Computed properties of Mn7Ni (Pmmm)

Mn7Ni was built from Fe7Ni (P2/m; itself made from Fe by substitution) by replacing Fe by Mn.

The geometry is from PBEsol (our DFT code, 420 eV cutoff) under symmetry constraints. Values from the machine-learned potential MACE-MPA-0 follow a separate relaxation.

Computing times, on virtual CPUs of a shared AMD EPYC server
Method | k-points | One run
PBEsol (our DFT code) | 17×5×9 | 97 s on 2 CPUs
r2SCAN (VASP) | 17×5×9 | not given
MACE-MPA-0 | n/a | under 1 s on 1 CPU
One run is the wall time to compute the 8-atom cell from scratch, at fixed geometry with those k-points, plus any analysis of its bands, orbitals and charges, which differs between methods.

The cell's proportions changed by 44% as it relaxed. The formation energy's elemental references include antiferromagnetic fcc Mn. Bulk Mn7Ni was computed with parallel spins. At its relaxed geometry under PBEsol, the lower of two antiparallel starts ends within 15 meV per magnetic atom, so the true order is left open.

Property | Method and value
Formation energy (eV/atom) | MACE-MPA-0 gives −0.004
Volume per atom (Å³) | MACE-MPA-0 gives 11.36
Bulk modulus (GPa) | MACE-MPA-0 gives 112

The hybrid HSE06 in our DFT code has no result, as its electronic state failed the program's own checks. The hybrid HSE12s in our DFT code has no result, as its electronic state failed the program's own checks.

At 0 K, PBEsol finds no imaginary vibration at the zone centre.

Orthorhombic, Pmmm (No. 47), with a = 2.472 Å, b = 4.941 Å, c = 6.906 Å
Mn 4u (0, 0.251, 0.253), 1h (1/2, 1/2, 1/2), 1b (1/2, 0, 0), 1d (1/2, 0, 1/2)
Ni 1f (1/2, 1/2, 0)